Trigonal MgB2SiO6 from first principles

MgB2SiO6 was built from CaB2SiO6 (R-3) by replacing Ca by Mg.

Our DFT code relaxed the cell in HSE06, with our DFT code's soft PAW datasets, plane waves to 420 eV, Gaussian smearing of 0.02 eV. That geometry also served for RPA@r2SCAN (VASP). A copy was also relaxed with r2SCAN (our DFT code).

Computing times, on virtual CPUs of a shared AMD EPYC server
Method | k-points | One run
HSE06 (our DFT code) | 7×7×7 | 41 s on 2 CPUs
r2SCAN (our DFT code) | 7×7×7 | 53 s on 1 CPU
r2SCAN (Quantum ESPRESSO) | 7×7×7 | not given
TASK (VASP) | 7×7×7 | not given
DD-PBE0 (our DFT code) | 4×4×4 | 31 s on 1 CPU
RPA@r2SCAN (VASP) | n/a | not given
HSE06+BSE (VASP) | 6×6×6 | not given
One run is the wall time to compute the 10-atom cell from scratch, at fixed geometry with those k-points, plus any analysis of its bands, orbitals and charges, which differs between methods. One run of DD-PBE0 (our DFT code) leaves out the run for its permittivity. The time of a method with +BSE in its name includes its semilocal bands and screening, but not the run whose gap it borrows. The RPA's time for a cell covers about twenty starts of its program, on the primitive cell and several k-meshes, which count as one run.

The RPA's numerical error is about 5 meV per atom in a crystal with a clear gap and 15 in one without, or at times three times that, so it doesn't resolve smaller differences.

The crystal is trigonal (R-3). Its primitive cell in extended XYZ format, in Å:
10
Lattice="-4.1893 2.5143 2.2398 -1.3837 5.1936 0 -4.1893 2.5143 -2.2398" pbc="T T T"
B -7.437 7.787 0
B -2.326 2.435 0
O -3.321 5.148 0.875
O -6.441 5.074 -0.875
O -5.121 3.43 0.561
O -4.641 6.792 -0.561
O -4.025 4.477 -1.437
O -5.737 5.746 1.437
Si -4.881 5.111 0
Mg 0 0 0

Mg has 6 O at 2.13 Å; Si has 6 O at 1.79 Å; B has 3 O at 1.37 Å.

Method | Band gap (eV) | Formation energy (eV/atom) | Volume per atom (Å³) | Harmonic-mean electron mass (m_e)
HSE06 | 7.86 | −2.662 | 8.19 | n/a
r2SCAN | 6.69 | −2.778 | 8.19 | 1.257
RPA@r2SCAN | n/a | −2.840 | n/a | n/a

In HSE06 the gap is indirect. Excitons were added by the Bethe-Salpeter equation (HSE06+BSE, in VASP), on PBEsol bands moved rigidly to the gap of HSE06. In tests, such excitons' binding energies lay up to 35% above those of published calculations. The ions are held still. In a polar crystal their screening weakens the real binding, at times severalfold if it is well under 1 eV. The equation's k-mesh and limited bands can put its refractive index 5% off, or 10% near the absorption edge. HSE06's gap is often 1 to 3 eV too narrow in a wide-gap crystal, and about 1 eV in a thin film, which puts the excitons too low by as much, and an index up to 15% too high. In HSE06+BSE, the lowest direct exciton's binding energy is 1.15 eV, the lowest bright exciton's energy is 7.20 eV and the mean refractive index at 589 nm is 1.79. The binding energy counts from the smallest direct gap, and that exciton is dark or weak. The cohesive energies that follow leave out zero-point motion and spin-orbit coupling. Auxiliary-field quantum Monte Carlo (AFQMC, in our DFT code with VASP) gives a cohesive energy of 6.34 ± 0.07 eV/atom at the HSE06 geometry, while PBEsol gives 6.66, r2SCAN gives 6.33, Hartree-Fock gives 4.48 and the RPA on Hartree-Fock's orbitals gives 5.99.

At 0 K, HSE06 finds no imaginary vibration at the zone centre.